Relaxed structures: Ni2AgIn3

In Ni2AgIn3, one Ag atom in 6 was replaced by Zn or Au. All runs used one cell of 36 atoms, in which the atoms and the lattice relaxed.

Ni2AgIn3 (Cmmm), relaxed in PBEsol:
{"group": "Cmmm", "cell": {"a": 5.544, "b": 9.06, "c": 4.388}, "sites": [["Ag", "2b", 0, 0.5, 0], ["In", "2a", 0, 0, 0], ["In", "4j", 0, 0.3026, 0.5], ["Ni", "4e", 0.25, 0.25, 0]]}

Ni2AgIn3 (Cmmm), relaxed in r2SCAN+rVV10:
{"group": "Cmmm", "cell": {"a": 5.562, "b": 9.079, "c": 4.385}, "sites": [["Ag", "2b", 0, 0.5, 0], ["In", "2a", 0, 0, 0], ["In", "4j", 0, 0.3005, 0.5], ["Ni", "4e", 0.25, 0.25, 0]]}

Ni2AgIn3 (Cmmm), relaxed in HSE06:
{"group": "Cmmm", "cell": {"a": 5.663, "b": 9.126, "c": 4.371}, "sites": [["Ag", "2b", 0, 0.5, 0], ["In", "2a", 0, 0, 0], ["In", "4j", 0, 0.2951, 0.5], ["Ni", "4e", 0.25, 0.25, 0]]}

Ni2AgIn3 (Cmmm), relaxed in HISS:
{"group": "Cmmm", "cell": {"a": 5.654, "b": 9.094, "c": 4.335}, "sites": [["Ag", "2b", 0, 0.5, 0], ["In", "2a", 0, 0, 0], ["In", "4j", 0, 0.2928, 0.5], ["Ni", "4e", 0.25, 0.25, 0]]}

Zn substituting for Ag in Ni2AgIn3 (Cmmm), 1 in 6, relaxed in r2SCAN:
{"group": "Cmmm", "cell": {"a": 9.067, "b": 16.722, "c": 8.834}, "sites": [["Ag", "2c", 0, 0.5, 0.5], ["Ag", "4i", 0, 0.1647, 0], ["Ag", "4j", 0, 0.1666, 0.5], ["In", "2a", 0, 0, 0], ["In", "2d", 0, 0, 0.5], ["In", "4i", 0, 0.3323, 0], ["In", "4j", 0, 0.3331, 0.5], ["In", "8o", 0.1964, 0.5, 0.2521], ["In", "16r", 0.1998, 0.1663, 0.2489], ["Ni", "4e", 0.25, 0.25, 0], ["Ni", "4f", 0.25, 0.25, 0.5], ["Ni", "8p", 0.2408, 0.4193, 0], ["Ni", "8q", 0.2498, 0.0839, 0.5], ["Zn", "2b", 0, 0.5, 0]]}

Zn substituting for Ag in Ni2AgIn3 (Cmmm), 1 in 6, relaxed in PBEsol:
{"group": "Cmmm", "cell": {"a": 9.002, "b": 16.615, "c": 8.789}, "sites": [["Ag", "2c", 0, 0.5, 0.5], ["Ag", "4i", 0, 0.1648, 0], ["Ag", "4j", 0, 0.1667, 0.5], ["In", "2a", 0, 0, 0], ["In", "2d", 0, 0, 0.5], ["In", "4i", 0, 0.3323, 0], ["In", "4j", 0, 0.3331, 0.5], ["In", "8o", 0.1947, 0.5, 0.252], ["In", "16r", 0.1975, 0.1663, 0.2489], ["Ni", "4e", 0.25, 0.25, 0], ["Ni", "4f", 0.25, 0.25, 0.5], ["Ni", "8p", 0.2413, 0.4193, 0], ["Ni", "8q", 0.2498, 0.0839, 0.5], ["Zn", "2b", 0, 0.5, 0]]}

Zn substituting for Ag in Ni2AgIn3 (Cmmm), 1 in 6, relaxed in r2SCAN+rVV10:
{"group": "Cmmm", "cell": {"a": 9.018, "b": 16.651, "c": 8.789}, "sites": [["Ag", "2c", 0, 0.5, 0.5], ["Ag", "4i", 0, 0.1647, 0], ["Ag", "4j", 0, 0.1666, 0.5], ["In", "2a", 0, 0, 0], ["In", "2d", 0, 0, 0.5], ["In", "4i", 0, 0.3324, 0], ["In", "4j", 0, 0.3331, 0.5], ["In", "8o", 0.1955, 0.5, 0.2519], ["In", "16r", 0.1989, 0.1663, 0.2489], ["Ni", "4e", 0.25, 0.25, 0], ["Ni", "4f", 0.25, 0.25, 0.5], ["Ni", "8p", 0.2411, 0.4193, 0], ["Ni", "8q", 0.2498, 0.0838, 0.5], ["Zn", "2b", 0, 0.5, 0]]}

Zn substituting for Ag in Ni2AgIn3 (Cmmm), 1 in 6, relaxed in HSE06:
{"group": "Cmmm", "cell": {"a": 9.054, "b": 16.932, "c": 8.788}, "sites": [["Ag", "2c", 0, 0.5, 0.5], ["Ag", "4i", 0, 0.1643, 0], ["Ag", "4j", 0, 0.1667, 0.5], ["In", "2a", 0, 0, 0], ["In", "2d", 0, 0, 0.5], ["In", "4i", 0, 0.3318, 0], ["In", "4j", 0, 0.3331, 0.5], ["In", "8o", 0.2019, 0.5, 0.2527], ["In", "16r", 0.2039, 0.1663, 0.2488], ["Ni", "4e", 0.25, 0.25, 0], ["Ni", "4f", 0.25, 0.25, 0.5], ["Ni", "8p", 0.2402, 0.4195, 0], ["Ni", "8q", 0.2499, 0.084, 0.5], ["Zn", "2b", 0, 0.5, 0]]}

Zn substituting for Ag in Ni2AgIn3 (Cmmm), 1 in 6, relaxed in HISS:
{"group": "Cmmm", "cell": {"a": 9.009, "b": 16.906, "c": 8.727}, "sites": [["Ag", "2c", 0, 0.5, 0.5], ["Ag", "4i", 0, 0.1642, 0], ["Ag", "4j", 0, 0.1666, 0.5], ["In", "2a", 0, 0, 0], ["In", "2d", 0, 0, 0.5], ["In", "4i", 0, 0.3318, 0], ["In", "4j", 0, 0.3331, 0.5], ["In", "8o", 0.2042, 0.5, 0.2527], ["In", "16r", 0.2064, 0.1663, 0.2488], ["Ni", "4e", 0.25, 0.25, 0], ["Ni", "4f", 0.25, 0.25, 0.5], ["Ni", "8p", 0.2397, 0.4196, 0], ["Ni", "8q", 0.25, 0.416, 0.5], ["Zn", "2b", 0, 0.5, 0]]}

Au substituting for Ag in Ni2AgIn3 (Cmmm), 1 in 6, relaxed in r2SCAN:
{"group": "Cmmm", "cell": {"a": 9.12, "b": 16.754, "c": 8.821}, "sites": [["Ag", "2c", 0, 0.5, 0.5], ["Ag", "4i", 0, 0.1664, 0], ["Ag", "4j", 0, 0.1666, 0.5], ["Au", "2b", 0, 0.5, 0], ["In", "2a", 0, 0, 0], ["In", "2d", 0, 0, 0.5], ["In", "4i", 0, 0.3332, 0], ["In", "4j", 0, 0.3332, 0.5], ["In", "8o", 0.1989, 0.5, 0.2504], ["In", "16r", 0.2001, 0.1666, 0.2501], ["Ni", "4e", 0.25, 0.25, 0], ["Ni", "4f", 0.25, 0.25, 0.5], ["Ni", "8p", 0.2498, 0.4169, 0], ["Ni", "8q", 0.2497, 0.4165, 0.5]]}

Au substituting for Ag in Ni2AgIn3 (Cmmm), 1 in 6, relaxed in PBEsol:
{"group": "Cmmm", "cell": {"a": 9.05, "b": 16.638, "c": 8.784}, "sites": [["Ag", "2c", 0, 0.5, 0.5], ["Ag", "4i", 0, 0.1663, 0], ["Ag", "4j", 0, 0.1666, 0.5], ["Au", "2b", 0, 0.5, 0], ["In", "2a", 0, 0, 0], ["In", "2d", 0, 0, 0.5], ["In", "4i", 0, 0.3329, 0], ["In", "4j", 0, 0.3332, 0.5], ["In", "8o", 0.1968, 0.5, 0.2505], ["In", "16r", 0.1972, 0.1667, 0.2501], ["Ni", "4e", 0.25, 0.25, 0], ["Ni", "4f", 0.25, 0.25, 0.5], ["Ni", "8p", 0.2497, 0.4168, 0], ["Ni", "8q", 0.2497, 0.4165, 0.5]]}

Au substituting for Ag in Ni2AgIn3 (Cmmm), 1 in 6, relaxed in r2SCAN+rVV10:
{"group": "Cmmm", "cell": {"a": 9.069, "b": 16.68, "c": 8.779}, "sites": [["Ag", "2c", 0, 0.5, 0.5], ["Ag", "4i", 0, 0.1664, 0], ["Ag", "4j", 0, 0.1666, 0.5], ["Au", "2b", 0, 0.5, 0], ["In", "2a", 0, 0, 0], ["In", "2d", 0, 0, 0.5], ["In", "4i", 0, 0.3331, 0], ["In", "4j", 0, 0.3332, 0.5], ["In", "8o", 0.1982, 0.5, 0.2504], ["In", "16r", 0.1991, 0.1666, 0.2501], ["Ni", "4e", 0.25, 0.25, 0], ["Ni", "4f", 0.25, 0.25, 0.5], ["Ni", "8p", 0.2498, 0.4168, 0], ["Ni", "8q", 0.2497, 0.4166, 0.5]]}

Au substituting for Ag in Ni2AgIn3 (Cmmm), 1 in 6, relaxed in HSE06:
{"group": "Cmmm", "cell": {"a": 9.119, "b": 16.97, "c": 8.751}, "sites": [["Ag", "2c", 0, 0.5, 0.5], ["Ag", "4i", 0, 0.1665, 0], ["Ag", "4j", 0, 0.1666, 0.5], ["Au", "2b", 0, 0.5, 0], ["In", "2a", 0, 0, 0], ["In", "2d", 0, 0, 0.5], ["In", "4i", 0, 0.3335, 0], ["In", "4j", 0, 0.3332, 0.5], ["In", "8o", 0.2022, 0.5, 0.25], ["In", "16r", 0.2046, 0.1666, 0.2502], ["Ni", "4e", 0.25, 0.25, 0], ["Ni", "4f", 0.25, 0.25, 0.5], ["Ni", "8p", 0.2497, 0.4168, 0], ["Ni", "8q", 0.2497, 0.4167, 0.5]]}

Au substituting for Ag in Ni2AgIn3 (Cmmm), 1 in 6, relaxed in HISS:
{"group": "Cmmm", "cell": {"a": 9.085, "b": 16.952, "c": 8.678}, "sites": [["Ag", "2c", 0, 0.5, 0.5], ["Ag", "4i", 0, 0.1665, 0], ["Ag", "4j", 0, 0.1665, 0.5], ["Au", "2b", 0, 0.5, 0], ["In", "2a", 0, 0, 0], ["In", "2d", 0, 0, 0.5], ["In", "4i", 0, 0.3337, 0], ["In", "4j", 0, 0.3332, 0.5], ["In", "8o", 0.2042, 0.5, 0.2498], ["In", "16r", 0.2071, 0.1666, 0.2503], ["Ni", "4e", 0.25, 0.25, 0], ["Ni", "4f", 0.25, 0.25, 0.5], ["Ni", "8p", 0.2497, 0.4167, 0], ["Ni", "8q", 0.2497, 0.4167, 0.5]]}
